Relaxed structures: Sn2S3

Films of Sn2S3 with (010) faces were cut to different thicknesses. Each has the bulk's composition, and bare surfaces. The in-plane lattice was held at the bulk's, and all atoms relaxed.

The (010) surface of Sn2S3 (Pnma), 3.8 Å film, relaxed in PBEsol:
20
Lattice="13.795 0 0 0 8.775 0 0 0 14.8897" pbc="T T F"
S 13.361 3.3 6.035
S 6.061 3.787 5.952
S 7.332 7.688 6.035
S 0.837 8.174 5.952
Sn 5.05 0.322 6.751
Sn 1.847 4.709 6.751
S 9.57 1.88 7.029
S 11.122 6.267 7.029
Sn 0.645 1.469 7.203
Sn 6.253 5.856 7.203
Sn 7.542 2.919 7.687
Sn 13.15 7.306 7.687
S 2.673 2.508 7.861
S 4.225 6.895 7.861
Sn 11.948 4.066 8.139
Sn 8.745 8.453 8.139
S 12.958 0.601 8.938
S 6.463 1.087 8.855
S 7.734 4.988 8.938
S 0.434 5.475 8.855

The (010) surface of Sn2S3 (Pnma), 5.7 Å film, relaxed in PBEsol:
30
Lattice="13.795 0 0 0 8.775 0 0 0 16.7794" pbc="T T F"
S 7.926 1.425 5.297
S 12.767 5.812 5.297
Sn 1.448 4.211 6.279
Sn 5.449 8.598 6.279
S 1.587 0.2 6.421
S 5.31 4.588 6.421
Sn 7.099 3.081 6.62
Sn 13.594 7.469 6.62
S 13.134 2.833 6.667
S 7.558 7.22 6.667
Sn 8.51 0.18 8.39
Sn 0.649 1.522 8.39
S 6.053 1.482 8.39
S 2.604 3.004 8.39
S 8.474 4.177 8.39
Sn 12.182 4.567 8.39
S 0.845 5.869 8.39
Sn 6.249 5.909 8.39
S 4.294 7.392 8.39
S 12.219 8.565 8.39
S 13.134 2.833 10.113
S 7.558 7.22 10.113
Sn 7.099 3.081 10.16
Sn 13.594 7.469 10.16
S 1.587 0.2 10.358
S 5.31 4.588 10.358
Sn 1.448 4.211 10.5
Sn 5.449 8.598 10.5
S 7.926 1.425 11.483
S 12.767 5.812 11.483

The (010) surface of Sn2S3 (Pnma), 7.6 Å film, relaxed in PBEsol:
40
Lattice="13.795 0 0 0 8.775 0 0 0 18.6691" pbc="T T F"
S 13.34 3.348 5.949
S 6.018 4.027 5.876
S 7.353 7.736 5.949
S 0.88 8.414 5.876
S 9.692 1.938 6.298
S 11.001 6.325 6.298
Sn 5.143 0.292 6.665
Sn 1.755 4.68 6.665
Sn 7.774 2.998 7.172
Sn 12.919 7.385 7.172
Sn 0.437 1.562 7.321
Sn 6.46 5.949 7.321
Sn 11.56 4.254 7.819
Sn 9.132 8.641 7.819
S 2.488 2.577 8.05
S 4.409 6.964 8.05
S 12.322 0.55 8.508
S 6.771 1.235 8.515
S 8.37 4.937 8.508
S 0.127 5.622 8.515
S 13.668 3.152 10.154
S 5.425 3.838 10.161
S 7.024 7.54 10.154
S 1.473 8.225 10.161
S 9.386 1.811 10.619
S 11.307 6.198 10.619
Sn 4.663 0.134 10.85
Sn 2.235 4.521 10.85
Sn 7.335 2.826 11.349
Sn 13.358 7.213 11.349
Sn 0.876 1.39 11.497
Sn 6.021 5.777 11.497
Sn 12.04 4.095 12.004
Sn 8.652 8.483 12.004
S 2.794 2.45 12.371
S 4.103 6.837 12.371
S 6.442 1.039 12.72
S 0.455 5.427 12.72
S 12.915 0.361 12.794
S 7.777 4.748 12.794
